Relaxed structures: Cu8Se

Films of Cu8Se with (100) faces were cut to different thicknesses. Each has the bulk's composition, and bare surfaces. The in-plane lattice was held at the bulk's, and all atoms relaxed.

Cu8Se (I4/mmm), relaxed in PBEsol:
{"group": "I4/mmm", "cell": {"a": 7.791, "c": 3.579}, "sites": [["Cu", "8h", 0.1724, 0.1724, 0.5], ["Cu", "8i", 0, 0.3389, 0], ["Se", "2a", 0, 0, 0]]}

The (100) surface of Cu8Se (I4/mmm), 3.9 Å film, relaxed in r2SCAN:
9
Lattice="7.8676 0 0 0 3.5755 0 0 0 15.6862" pbc="T T F"
Cu 0 0 6.633
Cu 2.431 0 6.648
Cu 5.437 0 6.648
Cu 1.22 1.788 7.843
Se 3.934 1.788 7.843
Cu 6.648 1.788 7.843
Cu 2.431 0 9.039
Cu 5.437 0 9.039
Cu 0 0 9.053

The (100) surface of Cu8Se (I4/mmm), 3.9 Å film, relaxed in PBEsol:
9
Lattice="7.7908 0 0 0 3.5793 0 0 0 15.6862" pbc="T T F"
Cu 0 0 6.641
Cu 2.441 0 6.651
Cu 5.35 0 6.651
Cu 1.218 1.79 7.843
Se 3.895 1.79 7.843
Cu 6.573 1.79 7.843
Cu 0 0 9.045
Cu 2.441 0 9.035
Cu 5.35 0 9.035

The (100) surface of Cu8Se (I4/mmm), 7.8 Å film, relaxed in r2SCAN:
18
Lattice="7.8676 0 0 0 3.5755 0 0 0 19.5818" pbc="T T F"
Se 3.934 1.788 5.873
Cu 0 0 6.825
Cu 2.579 0 6.767
Cu 5.289 0 6.767
Cu 1.319 1.788 7.919
Cu 6.548 1.788 7.919
Cu 0 0 9.206
Cu 2.622 0 9.192
Cu 5.245 0 9.192
Cu 1.312 1.788 10.39
Cu 3.934 1.788 10.376
Cu 6.556 1.788 10.39
Cu 2.614 0 11.662
Cu 5.253 0 11.662
Cu 1.355 1.788 12.815
Cu 3.934 1.788 12.757
Cu 6.513 1.788 12.815
Se 0 0 13.709

The (100) surface of Cu8Se (I4/mmm), 7.8 Å film, relaxed in PBEsol:
18
Lattice="7.7908 0 0 0 3.5793 0 0 0 19.5818" pbc="T T F"
Se 3.895 1.79 5.908
Cu 0 0 6.84
Cu 2.564 0 6.784
Cu 5.227 0 6.784
Cu 1.316 1.79 7.925
Cu 6.475 1.79 7.925
Cu 0 0 9.214
Cu 2.599 0 9.196
Cu 5.191 0 9.196
Cu 1.296 1.79 10.386
Cu 3.895 1.79 10.367
Cu 6.495 1.79 10.386
Cu 2.58 0 11.657
Cu 5.211 0 11.657
Cu 3.895 1.79 12.742
Cu 1.331 1.79 12.797
Cu 6.46 1.79 12.797
Se 0 0 13.674

The (100) surface of Cu8Se (I4/mmm), 11.7 Å film, relaxed in r2SCAN:
27
Lattice="7.8676 0 0 0 3.5755 0 0 0 23.4775" pbc="T T F"
Se 3.934 1.788 5.856
Cu 0 0 6.787
Cu 2.583 0 6.762
Cu 5.285 0 6.762
Cu 1.338 1.788 7.919
Cu 6.529 1.788 7.919
Cu 0 0 9.141
Cu 2.65 0 9.205
Cu 5.217 0 9.205
Cu 1.403 1.788 10.408
Cu 3.934 1.788 10.435
Cu 6.465 1.788 10.408
Se 0 0 11.739
Cu 2.694 0 11.739
Cu 5.173 0 11.739
Cu 3.934 1.788 13.042
Cu 1.403 1.788 13.07
Cu 6.465 1.788 13.07
Cu 0 0 14.336
Cu 2.65 0 14.273
Cu 5.217 0 14.273
Cu 1.338 1.788 15.558
Cu 6.529 1.788 15.558
Cu 0 0 16.691
Cu 2.583 0 16.715
Cu 5.285 0 16.715
Se 3.934 1.788 17.622

The (100) surface of Cu8Se (I4/mmm), 11.7 Å film, relaxed in PBEsol:
27
Lattice="7.7908 0 0 0 3.5793 0 0 0 23.4775" pbc="T T F"
Se 3.895 1.79 5.908
Cu 0 0 6.812
Cu 2.568 0 6.797
Cu 5.223 0 6.797
Cu 1.331 1.79 7.938
Cu 6.459 1.79 7.938
Cu 0 0 9.162
Cu 2.624 0 9.225
Cu 5.167 0 9.225
Cu 1.375 1.79 10.421
Cu 3.895 1.79 10.443
Cu 6.416 1.79 10.421
Se 0 0 11.739
Cu 2.658 0 11.739
Cu 5.133 0 11.739
Cu 3.895 1.79 13.034
Cu 1.375 1.79 13.057
Cu 6.416 1.79 13.057
Cu 0 0 14.316
Cu 2.624 0 14.252
Cu 5.167 0 14.252
Cu 1.331 1.79 15.54
Cu 6.459 1.79 15.54
Cu 0 0 16.666
Cu 2.568 0 16.681
Cu 5.223 0 16.681
Se 3.895 1.79 17.57

The (100) surface of Cu8Se (I4/mmm), 15.6 Å film, relaxed in r2SCAN:
36
Lattice="7.8676 0 0 0 3.5755 0 0 0 27.3731" pbc="T T F"
Se 3.934 1.788 5.863
Cu 0 0 6.752
Cu 2.579 0 6.75
Cu 5.289 0 6.75
Cu 1.329 1.788 7.892
Cu 6.538 1.788 7.892
Cu 0 0 9.116
Cu 2.65 0 9.195
Cu 5.218 0 9.195
Cu 1.399 1.788 10.379
Cu 3.934 1.788 10.422
Cu 6.469 1.788 10.379
Se 0 0 11.718
Cu 2.684 0 11.739
Cu 5.183 0 11.739
Cu 3.934 1.788 12.985
Cu 1.368 1.788 13.067
Cu 6.499 1.788 13.067
Cu 2.566 0 14.306
Cu 5.302 0 14.306
Cu 0 0 14.388
Cu 1.25 1.788 15.634
Cu 6.618 1.788 15.634
Se 3.934 1.788 15.655
Cu 0 0 16.951
Cu 2.535 0 16.994
Cu 5.332 0 16.994
Cu 1.284 1.788 18.178
Cu 6.583 1.788 18.178
Cu 3.934 1.788 18.257
Cu 2.604 0 19.481
Cu 5.263 0 19.481
Cu 1.355 1.788 20.623
Cu 3.934 1.788 20.621
Cu 6.513 1.788 20.623
Se 0 0 21.511

The (100) surface of Cu8Se (I4/mmm), 15.6 Å film, relaxed in PBEsol:
36
Lattice="7.7908 0 0 0 3.5793 0 0 0 27.3731" pbc="T T F"
Se 3.895 1.79 5.923
Cu 0 0 6.798
Cu 2.566 0 6.8
Cu 5.225 0 6.8
Cu 1.324 1.79 7.928
Cu 6.467 1.79 7.928
Cu 0 0 9.157
Cu 2.623 0 9.229
Cu 5.167 0 9.229
Cu 1.371 1.79 10.408
Cu 3.895 1.79 10.443
Cu 6.42 1.79 10.408
Se 0 0 11.743
Cu 2.649 0 11.752
Cu 5.142 0 11.752
Cu 3.895 1.79 12.991
Cu 1.348 1.79 13.069
Cu 6.443 1.79 13.069
Cu 2.548 0 14.304
Cu 5.243 0 14.304
Cu 0 0 14.382
Cu 1.246 1.79 15.621
Se 3.895 1.79 15.63
Cu 6.545 1.79 15.621
Cu 0 0 16.93
Cu 2.525 0 16.965
Cu 5.266 0 16.965
Cu 1.272 1.79 18.144
Cu 6.519 1.79 18.144
Cu 3.895 1.79 18.216
Cu 2.572 0 19.446
Cu 5.219 0 19.446
Cu 1.329 1.79 20.573
Cu 3.895 1.79 20.575
Cu 6.461 1.79 20.573
Se 0 0 21.45
